Relaxed structures: Ag3SbSe3

In Ag3SbSe3, one Sb atom in 4 was replaced by P, As or Bi. All runs used one cell of 28 atoms, in which the atoms and the lattice relaxed.

Ag3SbSe3 (R-3), relaxed in HSE06:
{"group": "R-3", "cell": {"a": 7.515, "c": 21.096}, "sites": [["Ag", "18f", 0.0007, 0.3323, 0.9628], ["Sb", "6c", 0, 0, 0.1723], ["Se", "18f", 0.009, 0.3521, 0.4265]]}

Ag3SbSe3 (R-3), relaxed in r2SCAN:
{"group": "R-3", "cell": {"a": 7.421, "c": 21.275}, "sites": [["Ag", "18f", 0.0037, 0.6563, 0.3685], ["Sb", "6c", 0, 0, 0.1692], ["Se", "18f", 0.0014, 0.3282, 0.7606]]}

Ag3SbSe3 (R-3), relaxed in HISS+SOC:
{"group": "R-3", "cell": {"a": 7.542, "c": 21.329}, "sites": [["Ag", "18f", 0.006, 0.325, 0.6292], ["Sb", "6c", 0, 0, 0.1795], ["Se", "18f", 0.0145, 0.3179, 0.7575]]}

P substituting for Sb in Ag3SbSe3 (R-3), 1 in 4, relaxed in HSE06:
{"group": "R3", "cell": {"a": 7.521, "c": 42.649}, "sites": [["Ag", "9b", 0.0027, 0.6613, 0.1847], ["Ag", "9b", 0.0041, 0.3371, 0.815], ["Ag", "9b", 0.0076, 0.3242, 0.9834], ["Ag", "9b", 0.0126, 0.6708, 0.3522], ["P", "3a", 0, 0, 0.5971], ["Sb", "3a", 0, 0, 0.0841], ["Sb", "3a", 0, 0, 0.4169], ["Sb", "3a", 0, 0, 0.9061], ["Se", "9b", 0.0056, 0.3202, 0.8783], ["Se", "9b", 0.0194, 0.6859, 0.1193], ["Se", "9b", 0.0238, 0.3334, 0.046], ["Se", "9b", 0.0509, 0.6674, 0.2864]]}

P substituting for Sb in Ag3SbSe3 (R-3), 1 in 4, relaxed in PBEsol:
{"group": "R3", "cell": {"a": 7.227, "c": 41.227}, "sites": [["Ag", "9b", 0.0026, 0.6778, 0.6504], ["Ag", "9b", 0.0065, 0.3245, 0.0197], ["Ag", "9b", 0.0089, 0.7149, 0.1473], ["Ag", "9b", 0.044, 0.341, 0.516], ["P", "3a", 0, 0, 0.4158], ["Sb", "3a", 0, 0, 0.0855], ["Sb", "3a", 0, 0, 0.5826], ["Sb", "3a", 0, 0, 0.9144], ["Se", "9b", 0.0003, 0.3388, 0.287], ["Se", "9b", 0.006, 0.6921, 0.3833], ["Se", "9b", 0.0068, 0.3606, 0.1168], ["Se", "9b", 0.0249, 0.6688, 0.88]]}

P substituting for Sb in Ag3SbSe3 (R-3), 1 in 4, relaxed in r2SCAN:
{"group": "R3", "cell": {"a": 7.413, "c": 42.813}, "sites": [["Ag", "9b", 0.0017, 0.6516, 0.8156], ["Ag", "9b", 0.0144, 0.6793, 0.3162], ["Ag", "9b", 0.0177, 0.3431, 0.5169], ["Ag", "9b", 0.0276, 0.3602, 0.6835], ["P", "3a", 0, 0, 0.4042], ["Sb", "3a", 0, 0, 0.0922], ["Sb", "3a", 0, 0, 0.583], ["Sb", "3a", 0, 0, 0.9158], ["Se", "9b", 0.003, 0.6614, 0.2139], ["Se", "9b", 0.0135, 0.3357, 0.787], ["Se", "9b", 0.0155, 0.7171, 0.3811], ["Se", "9b", 0.0187, 0.337, 0.6208]]}

P substituting for Sb in Ag3SbSe3 (R-3), 1 in 4, relaxed in HISS+SOC:
{"group": "R3", "cell": {"a": 7.516, "c": 42.856}, "sites": [["Ag", "9b", 0.0033, 0.3541, 0.6503], ["Ag", "9b", 0.0039, 0.3257, 0.8142], ["Ag", "9b", 0.0135, 0.6711, 0.1844], ["Ag", "9b", 0.0197, 0.6679, 0.3529], ["P", "3a", 0, 0, 0.5988], ["Sb", "3a", 0, 0, 0.0843], ["Sb", "3a", 0, 0, 0.4165], ["Sb", "3a", 0, 0, 0.905], ["Se", "9b", 0.002, 0.7214, 0.6209], ["Se", "9b", 0.0072, 0.3151, 0.8771], ["Se", "9b", 0.0255, 0.692, 0.1194], ["Se", "9b", 0.0284, 0.3341, 0.0459]]}

As substituting for Sb in Ag3SbSe3 (R-3), 1 in 4, relaxed in HSE06:
{"group": "R3", "cell": {"a": 7.511, "c": 42.23}, "sites": [["Ag", "9b", 0.0014, 0.331, 0.518], ["Ag", "9b", 0.0032, 0.6695, 0.8144], ["Ag", "9b", 0.0082, 0.6671, 0.9817], ["Ag", "9b", 0.0098, 0.3338, 0.6847], ["As", "3a", 0, 0, 0.408], ["Sb", "3a", 0, 0, 0.0905], ["Sb", "3a", 0, 0, 0.5851], ["Sb", "3a", 0, 0, 0.9141], ["Se", "9b", 0.0065, 0.3583, 0.2874], ["Se", "9b", 0.0087, 0.3517, 0.787], ["Se", "9b", 0.0189, 0.6786, 0.5468], ["Se", "9b", 0.0393, 0.6742, 0.0473]]}

As substituting for Sb in Ag3SbSe3 (R-3), 1 in 4, relaxed in PBEsol:
{"group": "R3", "cell": {"a": 7.246, "c": 41.387}, "sites": [["Ag", "9b", 0.0098, 0.3741, 0.8166], ["Ag", "9b", 0.0177, 0.3334, 0.6477], ["Ag", "9b", 0.0212, 0.6766, 0.0169], ["Ag", "9b", 0.0433, 0.679, 0.5187], ["As", "3a", 0, 0, 0.5843], ["Sb", "3a", 0, 0, 0.0853], ["Sb", "3a", 0, 0, 0.4167], ["Sb", "3a", 0, 0, 0.9149], ["Se", "9b", 0.0001, 0.3318, 0.7135], ["Se", "9b", 0.0014, 0.687, 0.7863], ["Se", "9b", 0.0145, 0.6748, 0.2843], ["Se", "9b", 0.0182, 0.3343, 0.2156]]}

As substituting for Sb in Ag3SbSe3 (R-3), 1 in 4, relaxed in r2SCAN:
{"group": "R3", "cell": {"a": 7.395, "c": 42.346}, "sites": [["Ag", "9b", 0.0001, 0.6708, 0.35], ["Ag", "9b", 0.0104, 0.3415, 0.6483], ["Ag", "9b", 0.013, 0.6698, 0.5186], ["Ag", "9b", 0.0148, 0.3335, 0.15], ["As", "3a", 0, 0, 0.5877], ["Sb", "3a", 0, 0, 0.085], ["Sb", "3a", 0, 0, 0.416], ["Sb", "3a", 0, 0, 0.9132], ["Se", "9b", 0.0017, 0.3415, 0.2146], ["Se", "9b", 0.0056, 0.6683, 0.7867], ["Se", "9b", 0.0144, 0.3375, 0.0462], ["Se", "9b", 0.0247, 0.6677, 0.2849]]}

As substituting for Sb in Ag3SbSe3 (R-3), 1 in 4, relaxed in HISS+SOC:
{"group": "R3", "cell": {"a": 7.54, "c": 42.938}, "sites": [["Ag", "9b", 0.0034, 0.6814, 0.1853], ["Ag", "9b", 0.007, 0.6898, 0.6852], ["Ag", "9b", 0.013, 0.3404, 0.4817], ["Ag", "9b", 0.0274, 0.3488, 0.9821], ["As", "3a", 0, 0, 0.5953], ["Sb", "3a", 0, 0, 0.0904], ["Sb", "3a", 0, 0, 0.4102], ["Sb", "3a", 0, 0, 0.9067], ["Se", "9b", 0.0147, 0.6507, 0.7876], ["Se", "9b", 0.0203, 0.7192, 0.621], ["Se", "9b", 0.0292, 0.3471, 0.5448], ["Se", "9b", 0.0361, 0.3482, 0.0448]]}

Bi substituting for Sb in Ag3SbSe3 (R-3), 1 in 4, relaxed in HSE06:
{"group": "R3", "cell": {"a": 7.528, "c": 42.309}, "sites": [["Ag", "9b", 0.0014, 0.3335, 0.481], ["Ag", "9b", 0.0014, 0.6633, 0.6856], ["Ag", "9b", 0.0017, 0.3302, 0.6482], ["Ag", "9b", 0.0036, 0.6684, 0.1849], ["Bi", "3a", 0, 0, 0.5847], ["Sb", "3a", 0, 0, 0.0864], ["Sb", "3a", 0, 0, 0.4132], ["Sb", "3a", 0, 0, 0.9155], ["Se", "9b", 0, 0.6554, 0.2874], ["Se", "9b", 0.01, 0.6872, 0.1201], ["Se", "9b", 0.017, 0.3441, 0.0468], ["Se", "9b", 0.0211, 0.3442, 0.5461]]}

Bi substituting for Sb in Ag3SbSe3 (R-3), 1 in 4, relaxed in PBEsol:
{"group": "R3", "cell": {"a": 7.289, "c": 41.756}, "sites": [["Ag", "9b", 0.0171, 0.315, 0.1486], ["Ag", "9b", 0.0208, 0.3111, 0.6494], ["Ag", "9b", 0.0346, 0.6916, 0.5173], ["Ag", "9b", 0.0405, 0.6906, 0.0181], ["Bi", "3a", 0, 0, 0.5845], ["Sb", "3a", 0, 0, 0.0844], ["Sb", "3a", 0, 0, 0.4151], ["Sb", "3a", 0, 0, 0.9157], ["Se", "9b", 0.0022, 0.3195, 0.7144], ["Se", "9b", 0.0111, 0.6697, 0.4524], ["Se", "9b", 0.0163, 0.3454, 0.8801], ["Se", "9b", 0.0198, 0.6756, 0.9532]]}

Bi substituting for Sb in Ag3SbSe3 (R-3), 1 in 4, relaxed in r2SCAN:
{"group": "R3", "cell": {"a": 7.433, "c": 42.667}, "sites": [["Ag", "9b", 0.0047, 0.3462, 0.8153], ["Ag", "9b", 0.0089, 0.3526, 0.3162], ["Ag", "9b", 0.013, 0.6789, 0.5171], ["Ag", "9b", 0.0175, 0.6801, 0.0179], ["Bi", "3a", 0, 0, 0.5841], ["Sb", "3a", 0, 0, 0.0846], ["Sb", "3a", 0, 0, 0.415], ["Sb", "3a", 0, 0, 0.916], ["Se", "9b", 0.0002, 0.6689, 0.9537], ["Se", "9b", 0.0008, 0.3252, 0.8797], ["Se", "9b", 0.0014, 0.329, 0.3806], ["Se", "9b", 0.0028, 0.6749, 0.1195]]}

Bi substituting for Sb in Ag3SbSe3 (R-3), 1 in 4, relaxed in HISS+SOC:
{"group": "R3", "cell": {"a": 7.548, "c": 42.685}, "sites": [["Ag", "9b", 0.007, 0.3485, 0.8521], ["Ag", "9b", 0.0076, 0.3408, 0.3524], ["Ag", "9b", 0.0086, 0.674, 0.9815], ["Ag", "9b", 0.0166, 0.6722, 0.4812], ["Bi", "3a", 0, 0, 0.413], ["Sb", "3a", 0, 0, 0.0869], ["Sb", "3a", 0, 0, 0.5907], ["Sb", "3a", 0, 0, 0.9097], ["Se", "9b", 0.0079, 0.3146, 0.6211], ["Se", "9b", 0.0136, 0.3656, 0.7878], ["Se", "9b", 0.0187, 0.6831, 0.0453], ["Se", "9b", 0.0302, 0.6784, 0.5452]]}
